Relaxed structures: TiCo2Al

Biaxial strain was applied to TiCo2Al in the (001) plane. Positive strain is tensile. The atoms and the rest of the lattice relaxed, so that the only stress is the imposed one.

TiCo2Al (Fm-3m), spin-polarized, relaxed in BLYP (VASP):
{"group": "Fm-3m", "cell": {"a": 5.893}, "sites": [["Al", "4b", 0, 0, 0.5], ["Co", "8c", 0.25, 0.25, 0.25], ["Ti", "4a", 0, 0, 0]]}

TiCo2Al (Fm-3m), +1.2% biaxial strain in the (001) plane, spin-polarized, relaxed in r2SCAN (our DFT code):
{"group": "I4/mmm", "cell": {"a": 4.15, "c": 5.746}, "sites": [["Al", "2b", 0, 0, 0.5], ["Co", "4d", 0, 0.5, 0.25], ["Ti", "2a", 0, 0, 0]]}

TiCo2Al (Fm-3m), +1.2% biaxial strain in the (001) plane, spin-polarized, relaxed in PBEsol (our DFT code):
{"group": "I4/mmm", "cell": {"a": 4.123, "c": 5.697}, "sites": [["Al", "2b", 0, 0, 0.5], ["Co", "4d", 0, 0.5, 0.25], ["Ti", "2a", 0, 0, 0]]}

TiCo2Al (Fm-3m), +1.2% biaxial strain in the (001) plane, spin-polarized, relaxed in BLYP (VASP):
{"group": "I4/mmm", "cell": {"a": 4.217, "c": 5.83}, "sites": [["Al", "2b", 0, 0, 0.5], ["Co", "4d", 0, 0.5, 0.25], ["Ti", "2a", 0, 0, 0]]}

TiCo2Al (Fm-3m), +2.4% biaxial strain in the (001) plane, spin-polarized, relaxed in r2SCAN (our DFT code):
{"group": "I4/mmm", "cell": {"a": 4.199, "c": 5.694}, "sites": [["Al", "2b", 0, 0, 0.5], ["Co", "4d", 0, 0.5, 0.25], ["Ti", "2a", 0, 0, 0]]}

TiCo2Al (Fm-3m), +2.4% biaxial strain in the (001) plane, spin-polarized, relaxed in PBEsol (our DFT code):
{"group": "I4/mmm", "cell": {"a": 4.172, "c": 5.63}, "sites": [["Al", "2b", 0, 0, 0.5], ["Co", "4d", 0, 0.5, 0.25], ["Ti", "2a", 0, 0, 0]]}

TiCo2Al (Fm-3m), +2.4% biaxial strain in the (001) plane, spin-polarized, relaxed in BLYP (VASP):
{"group": "I4/mmm", "cell": {"a": 4.267, "c": 5.765}, "sites": [["Al", "2b", 0, 0, 0.5], ["Co", "4d", 0, 0.5, 0.25], ["Ti", "2a", 0, 0, 0]]}

TiCo2Al (Fm-3m), +3.6% biaxial strain in the (001) plane, spin-polarized, relaxed in r2SCAN (our DFT code):
{"group": "I4/mmm", "cell": {"a": 4.248, "c": 5.644}, "sites": [["Al", "2b", 0, 0, 0.5], ["Co", "4d", 0, 0.5, 0.25], ["Ti", "2a", 0, 0, 0]]}

TiCo2Al (Fm-3m), +3.6% biaxial strain in the (001) plane, spin-polarized, relaxed in PBEsol (our DFT code):
{"group": "I4/mmm", "cell": {"a": 4.221, "c": 5.569}, "sites": [["Al", "2b", 0, 0, 0.5], ["Co", "4d", 0, 0.5, 0.25], ["Ti", "2a", 0, 0, 0]]}

TiCo2Al (Fm-3m), +3.6% biaxial strain in the (001) plane, spin-polarized, relaxed in BLYP (VASP):
{"group": "I4/mmm", "cell": {"a": 4.317, "c": 5.7}, "sites": [["Al", "2b", 0, 0, 0.5], ["Co", "4d", 0, 0.5, 0.25], ["Ti", "2a", 0, 0, 0]]}

TiCo2Al (Fm-3m), +3.6% biaxial strain in the (001) plane, other dimensions held, spin-polarized, relaxed in r2SCAN (our DFT code):
{"group": "I4/mmm", "cell": {"a": 4.248, "c": 5.799}, "sites": [["Al", "2b", 0, 0, 0.5], ["Co", "4d", 0, 0.5, 0.25], ["Ti", "2a", 0, 0, 0]]}

TiCo2Al (Fm-3m), +3.6% biaxial strain in the (001) plane, other dimensions held, spin-polarized, relaxed in PBEsol (our DFT code):
{"group": "I4/mmm", "cell": {"a": 4.221, "c": 5.762}, "sites": [["Al", "2b", 0, 0, 0.5], ["Co", "4d", 0, 0.5, 0.25], ["Ti", "2a", 0, 0, 0]]}

TiCo2Al (Fm-3m), +3.6% biaxial strain in the (001) plane, other dimensions held, spin-polarized, relaxed in BLYP (VASP):
{"group": "I4/mmm", "cell": {"a": 4.317, "c": 5.893}, "sites": [["Al", "2b", 0, 0, 0.5], ["Co", "4d", 0, 0.5, 0.25], ["Ti", "2a", 0, 0, 0]]}
